Crystal record: LiCo6P4 (P-6m2)

The starting structure is Materials Project mp-8864.

VASP relaxed the atoms and the lattice in PBE, with PBE PAW potentials (Li_sv, P, Co), a 520 eV cutoff, Gaussian smearing of 0.1 eV and 5×5×8 k-points along the computed cell's own vectors. The spins are collinear and spin–orbit coupling is left out, so no moment has an orbital part. An atom's moment is the part within a sphere round it, so the atoms' moments needn't add up to the cell's.

Computing times, on virtual CPUs of a shared server
Method | k-points | Work | Runs | Total CPU time
PBE (VASP) | 5×5×8 | 1 cell of 11 atoms, relaxed | 6 | 3.9 h
A total includes any relaxation, mostly from another method's geometry, and further runs for band edges, spin states, other properties or references, whose cells and meshes can differ.

The PBE formation energy is against the pure elements, each relaxed by the same method, and has no fitted corrections. In a test on known compounds, such values lay typically 0.05 eV per atom from measured enthalpies, and over 0.18 in one case of ten. It doesn't show whether the crystal is stable against other compounds.

The crystal is hexagonal (P-6m2). Its 11-atom cell in JSON:
{"lattice_angstrom": [[6.5332, 0.0, 0.0], [-3.2666, 5.6579, 0.0], [0.0, 0.0, 3.331]], "species": ["Li", "P", "P", "P", "P", "Co", "Co", "Co", "Co", "Co", "Co"], "fractional": [[0.0, 0.0, 0.0], [0.8165, 0.1835, 0.5], [0.367, 0.1835, 0.5], [0.3333, 0.6667, 0.0], [0.8165, 0.633, 0.5], [0.2, 0.8, 0.5], [0.2, 0.4, 0.5], [0.5359, 0.0718, 0.0], [0.9282, 0.4641, 0.0], [0.5359, 0.4641, 0.0], [0.6, 0.8, 0.5]]}

Spin moments in μB, in the same order of atoms:
PBE: 0.00 0.00 0.00 0.00 0.00 0.00 0.00 0.00 0.00 0.00 0.00

Net spin moment of the 11-atom cell: PBE gives 0.00 μB
Formation energy: PBE gives −0.662 eV/atom
Volume: PBE gives 11.19 Å³ per atom

In PBE the state given has no atom with a moment of 0.1 μB or more, and no gap or one of under 0.1 eV. Its spins started with sizes of 2.5 μB on Co. The crystal was first relaxed from a start with parallel spins, and two other patterns of signs were then tried at that geometry. Both ended with much the same moments as the first. An order that wasn't tried may lie lower. The relaxation kept the symmetry of the atoms and their starting spins. Any distortions of under 0.02 Å were then averaged out.